Relaxed structures: CaInAlS4

In CaInAlS4, every In atom was replaced by Ga or Tl. Each began in the structure of CaInAlS4, and the atoms and the lattice relaxed within its symmetry.

CaInAlS4 (Cmcm), relaxed in PBEsol:
{"group": "Cmcm", "cell": {"a": 7.482, "b": 11.542, "c": 7.683}, "sites": [["Al", "4c", 0, 0.3582, 0.25], ["Ca", "4a", 0, 0, 0], ["In", "4c", 0, 0.3538, 0.75], ["S", "8f", 0, 0.2401, 0.0182], ["S", "8g", 0.2301, 0.4883, 0.25]]}

CaInAlS4 (Cmcm), relaxed in r2SCAN+rVV10:
{"group": "Cmcm", "cell": {"a": 7.509, "b": 11.551, "c": 7.706}, "sites": [["Al", "4c", 0, 0.3584, 0.25], ["Ca", "4a", 0, 0, 0], ["In", "4c", 0, 0.3538, 0.75], ["S", "8f", 0, 0.2412, 0.0187], ["S", "8g", 0.2293, 0.4879, 0.25]]}

CaGaAlS4 (Cmcm), relaxed in r2SCAN+rVV10:
{"group": "Cmcm", "cell": {"a": 7.507, "b": 11.277, "c": 7.445}, "sites": [["Al", "4c", 0, 0.3618, 0.25], ["Ca", "4a", 0, 0, 0], ["Ga", "4c", 0, 0.3587, 0.75], ["S", "8f", 0, 0.2472, 0.0027], ["S", "8g", 0.2224, 0.4992, 0.25]]}

CaTlAlS4 (Cmcm), relaxed in PBEsol:
{"group": "Cmcm", "cell": {"a": 7.459, "b": 11.644, "c": 7.77}, "sites": [["Al", "4c", 0, 0.3602, 0.25], ["Ca", "4a", 0, 0, 0], ["S", "8f", 0, 0.238, 0.0263], ["S", "8g", 0.233, 0.4863, 0.25], ["Tl", "4c", 0, 0.3477, 0.75]]}

CaTlAlS4 (Cmcm), held on the lattice of CaInAlS4, relaxed in r2SCAN:
{"group": "Cmcm", "cell": {"a": 7.556, "b": 11.588, "c": 7.732}, "sites": [["Al", "4c", 0, 0.3611, 0.25], ["Ca", "4a", 0, 0, 0], ["S", "8f", 0, 0.2385, 0.0271], ["S", "8g", 0.2313, 0.4856, 0.25], ["Tl", "4c", 0, 0.3476, 0.75]]}

CaTlAlS4 (Cmcm), held on the lattice of CaInAlS4, relaxed in PBEsol:
{"group": "Cmcm", "cell": {"a": 7.482, "b": 11.542, "c": 7.683}, "sites": [["Al", "4c", 0, 0.3605, 0.25], ["Ca", "4a", 0, 0, 0], ["S", "8f", 0, 0.2367, 0.0265], ["S", "8g", 0.2327, 0.4863, 0.25], ["Tl", "4c", 0, 0.3477, 0.75]]}
